Relaxed structures: EuS

In EuS, every S atom was replaced by Se or Te. Each began in the structure of EuS, and the atoms and the lattice relaxed within its symmetry.

EuSe (Fm-3m), held on the lattice of EuS, spin-polarized, relaxed in PBEsol (VASP):
{"group": "Fm-3m", "cell": {"a": 5.713}, "sites": [["Eu", "4a", 0, 0, 0], ["Se", "4b", 0, 0, 0.5]]}
